Relaxed structures: LiCl

The crystal structure of LiCl was changed from rocksalt to zinc blende, wurtzite or CsCl type. The composition was held, and the atoms and the lattice relaxed within each structure's symmetry.

LiCl (Pm-3m), unstable to distortion according to a learned potential, relaxed in PBE (Quantum ESPRESSO):
{"group": "Pm-3m", "cell": {"a": 3.28}, "sites": [["Cl", "1b", 0.5, 0.5, 0.5], ["Li", "1a", 0, 0, 0]]}
